Relaxed structures: Ba3SnTi2O9

Hydrostatic pressure was applied to Ba3SnTi2O9. The atoms and the lattice relaxed at each pressure.

Ba3SnTi2O9 (P4/mmm), at 16 GPa, relaxed in PBE (GPAW):
{"group": "P4/mmm", "cell": {"a": 3.968, "c": 11.871}, "sites": [["Ba", "1a", 0, 0, 0], ["Ba", "2g", 0, 0, 0.3274], ["O", "1c", 0.5, 0.5, 0], ["O", "2e", 0, 0.5, 0.5], ["O", "2h", 0.5, 0.5, 0.3263], ["O", "4i", 0, 0.5, 0.1637], ["Sn", "1d", 0.5, 0.5, 0.5], ["Ti", "2h", 0.5, 0.5, 0.1639]]}
